Orthorhombic InGaBP3 from first principles

This crystal was modelled from InGaBAs3 (Imm2; itself made from InGaAlSb3 by substitution) by replacing As by P.

Structure relaxed by r2SCAN in the program VASP. Also run on that structure: the hybrid HSE06 (VASP). Relaxed separately: PBEsol (VASP).

Computing times, on virtual CPUs of a shared Intel Xeon server
Method | k-points | One run
r2SCAN (VASP) | 6×6×6 | 2.5 min on 1 CPU
PBEsol (VASP) | 6×6×6 | 72 s on 1 CPU
revTPSS (VASP) | 6×6×6 | 3.6 min on 1 CPU
HSE06 (VASP) | 4×4×4 | 3.8 min on 8 CPUs
One run is the wall time to compute the 6-atom cell from scratch, at fixed geometry with those k-points, plus any analysis of its bands, orbitals and charges, which differs between methods.

The formation energy's elemental references include orthorhombic P. For the thermal conductivity, force constants were fitted to randomly displaced supercells, with k-meshes of their own, for the phonons' Boltzmann equation with three-phonon, four-phonon and isotope scattering. The crystal is perfect, ordered and at its 0 K volume, and conduction by electrons is left out. With PBEsol, half of 51 measured crystals came within a fifth and nine in ten within a factor of 1.7, not counting the softest and most anharmonic, for which no value is given.

Property | r2SCAN | HSE06 | PBEsol
Band gap (eV) | 0.65 | 1.17 | 0.26
Formation energy (eV/atom) | −0.165 | n/a | −0.074
Volume per atom (Å³) | 18.71 | n/a | 18.45
Mean lattice thermal conductivity at 300 K (W/(m K)) | n/a | n/a | 23.3

In r2SCAN the valence edge is mainly P p; the conduction edge is mainly B p.

At 0 K, PBEsol finds no imaginary vibration at the zone centre.

{"space_group": "Imm2 (No. 44)", "abc_angstrom": [3.682, 3.683, 16.554], "angles": [90, 90, 90], "sites": [["B", "2a", 0, 0, 0.6619], ["Ga", "2a", 0, 0, 0.0113], ["P", "2b", 0, 0.5, 0.225], ["P", "2b", 0.5, 0, 0.4273], ["P", "2b", 0.5, 0, 0.0977], ["In", "2a", 0, 0, 0.3268]]}